Relaxed structures: CdTe

Biaxial strain was applied to CdTe in the (10-10) plane. Positive strain is tensile. The atoms and the rest of the lattice relaxed, so that the only stress is the imposed one.

CdTe (P3121), relaxed in PBE (GPAW):
{"group": "P3_121", "cell": {"a": 4.604, "c": 10.436}, "sites": [["Cd", "3a", 0, 0.5023, "2/3"], ["Te", "3b", 0, 0.501, "1/6"]]}

CdTe (P3121), -3% biaxial strain in the (10-10) plane, relaxed in PBE (GPAW):
{"group": "C2", "cell": {"a": 8.229, "b": 4.466, "c": 10.123, "beta": 90.01}, "sites": [["Cd", "2a", 0, 0.5039, 0], ["Cd", "4c", 0.2483, 0.2481, 0.3371], ["Te", "2b", 0, 0.5018, 0.5], ["Te", "4c", 0.2492, 0.249, 0.8357]]}

CdTe (P3121), -1.5% biaxial strain in the (10-10) plane, relaxed in PBE (GPAW):
{"group": "C2", "cell": {"a": 8.095, "b": 4.535, "c": 10.28, "beta": 90.0}, "sites": [["Cd", "2a", 0, 0.5027, 0], ["Cd", "4c", 0.2487, 0.2487, 0.335], ["Te", "2b", 0, 0.5012, 0.5], ["Te", "4c", 0.2494, 0.2494, 0.8345]]}

CdTe (P3121), +1.5% biaxial strain in the (10-10) plane, relaxed in PBE (GPAW):
{"group": "C2", "cell": {"a": 7.857, "b": 4.673, "c": 10.593, "beta": 90.0}, "sites": [["Cd", "2b", 0, 0.4986, 0.5], ["Cd", "4c", 0.2492, 0.7507, 0.1681], ["Te", "2a", 0, 0.4994, 0], ["Te", "4c", 0.2497, 0.7503, 0.6678]]}

CdTe (P3121), +3% biaxial strain in the (10-10) plane, relaxed in PBE (GPAW):
{"group": "C2", "cell": {"a": 7.743, "b": 4.742, "c": 10.749, "beta": 90.0}, "sites": [["Cd", "2b", 0, 0.499, 0.5], ["Cd", "4c", 0.2494, 0.7505, 0.1694], ["Te", "2a", 0, 0.4996, 0], ["Te", "4c", 0.2498, 0.7502, 0.6688]]}

CdTe (P3121), +3% biaxial strain in the (10-10) plane, other dimensions held, relaxed in PBE (GPAW):
{"group": "C2", "cell": {"a": 7.975, "b": 4.742, "c": 10.749, "beta": 90.0}, "sites": [["Cd", "2a", 0, 0.5007, 0], ["Cd", "4c", 0.2496, 0.2496, 0.332], ["Te", "2b", 0, 0.5002, 0.5], ["Te", "4c", 0.2499, 0.2499, 0.8323]]}
